Relaxed structures: K2ZnO2

In K2ZnO2, every Zn atom was replaced by Sn or Pb. Each began in the structure of K2ZnO2, and the atoms and the lattice relaxed within its symmetry.

K2ZnO2 (Immm), unstable to distortion according to a learned potential, relaxed in AM05 (SIESTA):
{"group": "Immm", "cell": {"a": 3.102, "b": 5.264, "c": 10.739}, "sites": [["K", "4i", 0, 0, 0.3179], ["O", "4j", 0, 0.5, 0.3743], ["Zn", "2a", 0, 0, 0]]}

K2SnO2 (Immm), unstable to distortion according to a learned potential, relaxed in AM05 (SIESTA):
{"group": "Immm", "cell": {"a": 3.479, "b": 5.323, "c": 11.185}, "sites": [["K", "4i", 0, 0, 0.3204], ["O", "4j", 0, 0.5, 0.369], ["Sn", "2a", 0, 0, 0]]}

K2PbO2 (Immm), unstable to distortion according to a learned potential, relaxed in PBEsol (VASP):
{"group": "Immm", "cell": {"a": 3.591, "b": 5.295, "c": 11.79}, "sites": [["K", "4i", 0, 0, 0.3051], ["O", "4j", 0, 0.5, 0.3598], ["Pb", "2a", 0, 0, 0]]}

K2PbO2 (Immm), unstable to distortion according to a learned potential, relaxed in AM05 (SIESTA):
{"group": "Immm", "cell": {"a": 3.625, "b": 5.327, "c": 11.979}, "sites": [["K", "4i", 0, 0, 0.3023], ["O", "4j", 0, 0.5, 0.3589], ["Pb", "2a", 0, 0, 0]]}

K2SnO2 (Immm), held on the lattice of K2ZnO2, relaxed in PBEsol (VASP):
{"group": "Immm", "cell": {"a": 3.098, "b": 5.254, "c": 10.703}, "sites": [["K", "4i", 0, 0, 0.3297], ["O", "4j", 0, 0.5, 0.3623], ["Sn", "2a", 0, 0, 0]]}

K2SnO2 (Immm), held on the lattice of K2ZnO2, relaxed in AM05 (SIESTA):
{"group": "Immm", "cell": {"a": 3.102, "b": 5.264, "c": 10.74}, "sites": [["K", "4i", 0, 0, 0.3306], ["O", "4j", 0, 0.5, 0.3595], ["Sn", "2a", 0, 0, 0]]}
